Relaxed structures: MnAu4Ag

Films of MnAu4Ag with (101) faces were cut to different thicknesses. Each has the bulk's composition, and bare surfaces. The in-plane lattice was held at the bulk's, and all atoms relaxed.

The (101) surface of MnAu4Ag (P4/mmm), 6.3 Å film, spin-polarized, not the ground state, relaxed in r2SCAN:
12
Lattice="9.4288 0 0 0 3.4364 0 0 0 18.283" pbc="T T F"
Au 5.587 0 6.592
Au 0.61 1.718 6.647
Ag 3.53 1.718 7.417
Mn 8.216 0 7.518
Au 1.633 0 8.605
Au 6.343 1.718 8.628
Au 4.23 0 9.679
Au 8.949 1.718 9.655
Mn 7.075 0 10.765
Ag 2.333 1.718 10.866
Au 5.253 1.718 11.636
Au 0.276 0 11.691

The (101) surface of MnAu4Ag (P4/mmm), 6.3 Å film, spin-polarized, not the ground state, relaxed in PBEsol:
12
Lattice="9.4508 0 0 0 3.3558 0 0 0 18.283" pbc="T T F"
Au 5.592 0 6.635
Au 0.579 1.678 6.702
Ag 3.519 1.678 7.422
Mn 8.195 0 7.55
Au 1.638 0 8.633
Au 6.349 1.678 8.669
Au 4.238 0 9.65
Au 8.979 1.678 9.614
Mn 7.132 0 10.733
Ag 2.358 1.678 10.861
Au 0.285 0 11.648
Au 5.298 1.678 11.581

The (101) surface of MnAu4Ag (P4/mmm), 12.5 Å film, spin-polarized, not the ground state, relaxed in r2SCAN:
24
Lattice="9.4288 0 0 0 3.4364 0 0 0 24.5546" pbc="T T F"
Au 0.631 1.718 6.524
Au 5.67 0 6.575
Ag 3.589 1.718 7.354
Mn 8.29 0 7.48
Au 1.678 0 8.485
Au 6.437 1.718 8.632
Au 4.355 0 9.581
Au 9.05 1.718 9.617
Mn 7.106 0 10.707
Ag 2.35 1.718 10.662
Au 5.166 1.718 11.716
Au 0.348 0 11.76
Au 3.138 0 12.795
Au 7.749 1.718 12.839
Mn 5.809 0 13.848
Ag 1.135 1.718 13.892
Au 3.865 1.718 14.938
Au 8.56 0 14.973
Au 6.477 1.718 15.922
Au 1.807 0 16.069
Mn 4.624 0 17.074
Ag 9.325 1.718 17.2
Au 7.245 0 17.979
Au 2.855 1.718 18.03

The (101) surface of MnAu4Ag (P4/mmm), 12.5 Å film, spin-polarized, not the ground state, relaxed in PBEsol:
24
Lattice="9.4508 0 0 0 3.3558 0 0 0 24.5546" pbc="T T F"
Au 0.555 1.678 6.615
Au 5.66 0 6.701
Ag 3.545 1.678 7.4
Mn 8.252 0 7.61
Au 1.628 0 8.536
Au 6.414 1.678 8.75
Au 4.309 0 9.597
Au 9.035 1.678 9.669
Ag 2.325 1.678 10.681
Mn 7.127 0 10.765
Au 5.183 1.678 11.701
Au 0.338 0 11.788
Au 3.156 0 12.766
Au 7.761 1.678 12.853
Mn 5.817 0 13.79
Ag 1.169 1.678 13.874
Au 3.909 1.678 14.885
Au 8.635 0 14.957
Au 6.531 1.678 15.805
Au 1.866 0 16.019
Mn 4.693 0 16.944
Ag 9.399 1.678 17.155
Au 7.285 0 17.854
Au 2.939 1.678 17.939
